Tetragonal SrCo9Pb2 from first principles

The starting structure is that of CaCu9Cd2 (P4/mbm), with Cu replaced by Co, Ca replaced by Sr, and Cd replaced by Pb.

VASP relaxed the atoms and the lattice in PBE, with PBE PAW potentials (Co, Sr_sv, Pb_d), a 520 eV cutoff, Gaussian smearing of 0.1 eV and 3×3×5 k-points along the computed cell's own vectors. The spins are collinear and spin–orbit coupling is left out, so no moment has an orbital part. An atom's moment is the part within a sphere round it, so the atoms' moments needn't add up to the cell's. In a test, such moments on V to Ni lay typically 0.2 to 0.4 μB from measured ordered moments.

Computing times, on virtual CPUs of a shared Intel Xeon server
Method | k-points | Work | Runs | Total CPU time
PBE (VASP) | 3×3×5 | 1 cell of 24 atoms, relaxed | 2 | 65 min
A total includes any relaxation, mostly from another method's geometry, and further runs for band edges, spin states, other properties or references, whose cells and meshes can differ.

The PBE formation energy is against the pure elements, each relaxed by the same method, and has no fitted corrections. In a test on known compounds, such values lay typically 0.05 eV per atom from measured enthalpies, and over 0.18 in one case of ten.

The crystal is tetragonal (P4/mbm). Its 24-atom cell in POSCAR format:
SrCo9Pb2
1.0
8.2851 0 0
0 8.2851 0
0 0 5.1658
Co Sr Pb
18 2 4
Direct
0.5732 0.7044 0.5
0.4268 0.2956 0.5
0.9268 0.2044 0.5
0.0732 0.7956 0.5
0.7044 0.4268 0.5
0.2956 0.5732 0.5
0.2044 0.0732 0.5
0.7956 0.9268 0.5
0 0.5 0.5
0.5 0 0.5
0.3301 0.8301 0.745
0.6699 0.1699 0.745
0.1699 0.3301 0.745
0.8301 0.6699 0.745
0.6699 0.1699 0.255
0.3301 0.8301 0.255
0.8301 0.6699 0.255
0.1699 0.3301 0.255
0.5 0.5 0
0 0 0
0.1315 0.6315 0
0.8685 0.3685 0
0.3685 0.1315 0
0.6315 0.8685 0

Spin moments in μB, in the same order of atoms:
PBE: 1.61 1.61 1.61 1.61 1.61 1.61 1.61 1.61 1.64 1.64 1.30 1.30 1.30 1.30 1.30 1.30 1.30 1.30 −0.09 −0.09 −0.05 −0.05 −0.05 −0.05

Net spin moment of the 24-atom cell: PBE gives 25.31 μB
Formation energy: PBE gives 0.225 eV/atom
Volume: PBE gives 14.77 Å³ per atom

In PBE the state given has parallel spins, and no gap or one of under 0.1 eV. Its spins started with sizes of 2.5 μB on Co. The crystal was relaxed from a start with parallel spins. No other order was tried, so the true one is left open. The relaxation kept the symmetry of the atoms and their starting spins. Any distortions of under 0.02 Å were then averaged out.

As the formation energy is positive, the crystal is unstable against its elements in this method.